Relaxed structures: MgGa2GeN4

Films of MgGa2GeN4 with (100) faces were cut to different thicknesses. Each has the bulk's composition, and bare surfaces. Indices refer to the conventional cell of the ordered crystal (I-42m). The in-plane lattice was held at the bulk's, and all atoms relaxed.

The (100) surface of MgGa2GeN4 (I-42m), 4.6 Å film, relaxed in r2SCAN:
16
Lattice="4.5742 0 0 0 8.8145 0 0 0 17.4164" pbc="T T F"
N 1.452 1.388 6.55
N 3.122 7.427 6.55
Ge 2.287 0 7.357
Mg 2.287 4.407 7.387
Ga 0.246 1.922 7.784
Ga 4.328 6.892 7.784
N 3.373 0.998 8.7
N 1.086 3.41 8.717
N 3.488 5.405 8.717
N 1.201 7.817 8.7
Ga 2.533 2.485 9.632
Ga 2.041 6.33 9.632
Mg 0 0 10.029
Ge 0 4.407 10.059
N 3.739 3.02 10.866
N 0.835 5.795 10.866

The (100) surface of MgGa2GeN4 (I-42m), 4.6 Å film, relaxed in PBEsol:
16
Lattice="4.5797 0 0 0 8.8134 0 0 0 17.4164" pbc="T T F"
N 1.461 1.404 6.549
N 3.119 7.409 6.549
Ge 2.29 0 7.359
Mg 2.29 4.407 7.376
Ga 0.244 1.923 7.79
Ga 4.335 6.89 7.79
N 3.375 0.992 8.698
N 1.085 3.414 8.718
N 3.494 5.399 8.718
N 1.205 7.821 8.698
Ga 2.534 2.483 9.627
Ga 2.046 6.33 9.627
Mg 0 0 10.04
Ge 0 4.407 10.057
N 3.751 3.002 10.867
N 0.829 5.811 10.867

The (100) surface of MgGa2GeN4 (I-42m), 6.9 Å film, relaxed in r2SCAN:
24
Lattice="4.5742 0 0 0 8.8145 0 0 0 19.7063" pbc="T T F"
N 1.401 1.334 6.5
N 3.173 7.481 6.5
Ge 2.287 0 7.338
Mg 2.287 4.407 7.552
Ga 0.203 1.905 7.702
Ga 4.371 6.909 7.702
N 3.353 1.123 8.646
N 1.221 7.692 8.646
N 1.053 3.356 8.75
N 3.521 5.459 8.75
Mg 0 0 9.853
Ga 2.287 2.197 9.853
Ge 0 4.407 9.853
Ga 2.287 6.618 9.853
N 3.521 3.356 10.956
N 1.053 5.459 10.956
N 1.221 1.123 11.06
N 3.353 7.692 11.06
Ga 4.371 1.905 12.004
Ga 0.203 6.909 12.004
Mg 2.287 4.407 12.154
Ge 2.287 0 12.368
N 3.173 1.334 13.206
N 1.401 7.481 13.206

The (100) surface of MgGa2GeN4 (I-42m), 6.9 Å film, relaxed in PBEsol:
24
Lattice="4.5797 0 0 0 8.8134 0 0 0 19.7063" pbc="T T F"
N 1.405 1.34 6.501
N 3.175 7.473 6.501
Ge 2.29 0 7.355
Mg 2.29 4.407 7.535
Ga 0.192 1.92 7.697
Ga 4.388 6.893 7.697
N 3.35 1.121 8.644
N 1.229 7.692 8.644
N 1.057 3.352 8.749
N 3.522 5.461 8.749
Mg 0 0 9.853
Ga 2.29 2.202 9.853
Ge 0 4.407 9.853
Ga 2.29 6.612 9.853
N 3.522 3.352 10.957
N 1.057 5.461 10.957
N 1.229 1.121 11.063
N 3.35 7.692 11.063
Ga 4.388 1.92 12.009
Ga 0.192 6.893 12.009
Mg 2.29 4.407 12.171
Ge 2.29 0 12.352
N 3.175 1.34 13.205
N 1.405 7.473 13.205

The (100) surface of MgGa2GeN4 (I-42m), 9.2 Å film, relaxed in r2SCAN:
32
Lattice="4.5742 0 0 0 8.8145 0 0 0 21.9962" pbc="T T F"
N 1.434 1.37 6.508
N 3.14 7.445 6.508
Ge 2.287 0 7.33
Mg 2.287 4.407 7.54
Ga 0.217 1.9 7.713
Ga 4.357 6.914 7.713
N 3.375 1.082 8.64
N 1.199 7.732 8.64
N 1.066 3.359 8.763
N 3.508 5.455 8.763
Ga 2.336 2.194 9.821
Ga 2.238 6.621 9.821
Mg 0 0 9.913
Ge 0 4.407 9.871
N 3.537 3.273 10.922
N 1.037 5.541 10.922
N 1.25 1.134 11.074
N 3.325 7.68 11.074
Ge 2.287 0 12.125
Mg 2.287 4.407 12.083
Ga 0.049 2.214 12.175
Ga 4.525 6.601 12.175
N 3.353 1.048 13.233
N 1.221 7.766 13.233
N 1.088 3.325 13.356
N 3.486 5.49 13.356
Ga 2.504 2.507 14.283
Ga 2.07 6.308 14.283
Mg 0 0 14.456
Ge 0 4.407 14.666
N 3.721 3.038 15.488
N 0.853 5.777 15.488

The (100) surface of MgGa2GeN4 (I-42m), 9.2 Å film, relaxed in PBEsol:
32
Lattice="4.5797 0 0 0 8.8134 0 0 0 21.9962" pbc="T T F"
N 1.436 1.376 6.497
N 3.144 7.437 6.497
Ge 2.29 0 7.332
Mg 2.29 4.407 7.528
Ga 0.216 1.901 7.712
Ga 4.364 6.912 7.712
N 3.375 1.079 8.636
N 1.205 7.735 8.636
N 1.068 3.357 8.759
N 3.511 5.457 8.759
Ga 2.336 2.194 9.817
Ga 2.243 6.619 9.817
Mg 0 0 9.914
Ge 0 4.407 9.871
N 3.54 3.268 10.922
N 1.04 5.545 10.922
N 1.25 1.139 11.074
N 3.329 7.675 11.074
Ge 2.29 0 12.125
Mg 2.29 4.407 12.082
Ga 0.046 2.212 12.179
Ga 4.533 6.601 12.179
N 3.358 1.05 13.237
N 1.221 7.763 13.237
N 1.085 3.328 13.36
N 3.495 5.485 13.36
Ga 2.505 2.505 14.284
Ga 2.074 6.308 14.284
Mg 0 0 14.468
Ge 0 4.407 14.664
N 3.725 3.03 15.499
N 0.854 5.783 15.499

The (100) surface of MgGa2GeN4 (I-42m), 11.4 Å film, relaxed in r2SCAN:
40
Lattice="4.5742 0 0 0 8.8145 0 0 0 24.2861" pbc="T T F"
N 1.427 1.361 6.507
N 3.147 7.454 6.507
Ge 2.287 0 7.334
Mg 2.287 4.407 7.546
Ga 0.212 1.897 7.71
Ga 4.362 6.917 7.71
N 3.369 1.087 8.646
N 1.205 7.727 8.646
N 1.06 3.353 8.758
N 3.514 5.462 8.758
Ga 2.325 2.196 9.828
Ga 2.249 6.619 9.828
Mg 0 0 9.907
Ge 0 4.407 9.863
N 3.517 3.301 10.917
N 1.057 5.514 10.917
N 1.237 1.129 11.083
N 3.337 7.686 11.083
Ge 2.287 0 12.143
Ga 0 2.211 12.143
Mg 2.287 4.407 12.143
Ga 0 6.604 12.143
N 3.337 1.129 13.203
N 1.237 7.686 13.203
N 1.057 3.301 13.369
N 3.517 5.514 13.369
Mg 0 0 14.379
Ge 0 4.407 14.423
Ga 2.249 2.196 14.458
Ga 2.325 6.619 14.458
N 3.514 3.353 15.528
N 1.06 5.462 15.528
N 1.205 1.087 15.64
N 3.369 7.727 15.64
Ga 4.362 1.897 16.576
Ga 0.212 6.917 16.576
Mg 2.287 4.407 16.74
Ge 2.287 0 16.952
N 3.147 1.361 17.779
N 1.427 7.454 17.779

The (100) surface of MgGa2GeN4 (I-42m), 11.4 Å film, relaxed in PBEsol:
40
Lattice="4.5797 0 0 0 8.8134 0 0 0 24.2861" pbc="T T F"
N 1.428 1.366 6.493
N 3.152 7.447 6.493
Ge 2.29 0 7.334
Mg 2.29 4.407 7.534
Ga 0.21 1.898 7.707
Ga 4.369 6.916 7.707
N 3.369 1.084 8.64
N 1.211 7.729 8.64
N 1.062 3.35 8.754
N 3.518 5.464 8.754
Ga 2.326 2.196 9.824
Ga 2.254 6.617 9.824
Mg 0 0 9.906
Ge 0 4.407 9.861
N 3.52 3.297 10.916
N 1.06 5.517 10.916
N 1.238 1.131 11.08
N 3.342 7.682 11.08
Ge 2.29 0 12.143
Ga 0 2.21 12.143
Mg 2.29 4.407 12.143
Ga 0 6.604 12.143
N 3.342 1.131 13.206
N 1.238 7.682 13.206
N 1.06 3.297 13.37
N 3.52 5.517 13.37
Mg 0 0 14.38
Ge 0 4.407 14.425
Ga 2.254 2.196 14.462
Ga 2.326 6.617 14.462
N 3.518 3.35 15.533
N 1.062 5.464 15.533
N 1.211 1.084 15.646
N 3.369 7.729 15.646
Ga 4.369 1.898 16.579
Ga 0.21 6.916 16.579
Mg 2.29 4.407 16.752
Ge 2.29 0 16.952
N 3.152 1.366 17.793
N 1.428 7.447 17.793
